Relaxed structures: PbZrS3

Biaxial strain was applied to PbZrS3 in the (010) plane. Positive strain is tensile. The atoms and the rest of the lattice relaxed, so that the only stress is the imposed one.

PbZrS3 (Pnma), -1.2% biaxial strain in the (010) plane, relaxed in PBE (Quantum ESPRESSO):
{"group": "Pnma", "cell": {"a": 9.216, "b": 3.831, "c": 13.909}, "sites": [["Pb", "4c", 0.0242, 0.25, 0.6723], ["S", "4c", 0.0059, 0.25, 0.8945], ["S", "4c", 0.1707, 0.25, 0.4863], ["S", "4c", 0.2288, 0.75, 0.7145], ["Zr", "4c", 0.1668, 0.25, 0.0471]]}

PbZrS3 (Pnma), -2.4% biaxial strain in the (010) plane, relaxed in PBE (Quantum ESPRESSO):
{"group": "Pnma", "cell": {"a": 9.104, "b": 3.847, "c": 13.74}, "sites": [["Pb", "4c", 0.0175, 0.25, 0.6727], ["S", "4c", 0.0052, 0.25, 0.8939], ["S", "4c", 0.1691, 0.25, 0.4851], ["S", "4c", 0.2256, 0.75, 0.7161], ["Zr", "4c", 0.1685, 0.25, 0.0476]]}

PbZrS3 (Pnma), -3.6% biaxial strain in the (010) plane, relaxed in PBE (Quantum ESPRESSO):
{"group": "Pnma", "cell": {"a": 8.992, "b": 3.868, "c": 13.571}, "sites": [["Pb", "4c", 0.0112, 0.25, 0.673], ["S", "4c", 0.0046, 0.25, 0.8933], ["S", "4c", 0.1678, 0.25, 0.484], ["S", "4c", 0.2229, 0.75, 0.7178], ["Zr", "4c", 0.1699, 0.25, 0.0483]]}

PbZrS3 (Pnma), -3.6% biaxial strain in the (010) plane, other dimensions held, relaxed in PBE (Quantum ESPRESSO):
{"group": "Pnma", "cell": {"a": 8.992, "b": 3.817, "c": 13.571}, "sites": [["Pb", "4c", 0.0095, 0.25, 0.6734], ["S", "4c", 0.0064, 0.25, 0.8929], ["S", "4c", 0.1668, 0.25, 0.4842], ["S", "4c", 0.2236, 0.75, 0.7187], ["Zr", "4c", 0.1696, 0.25, 0.0492]]}
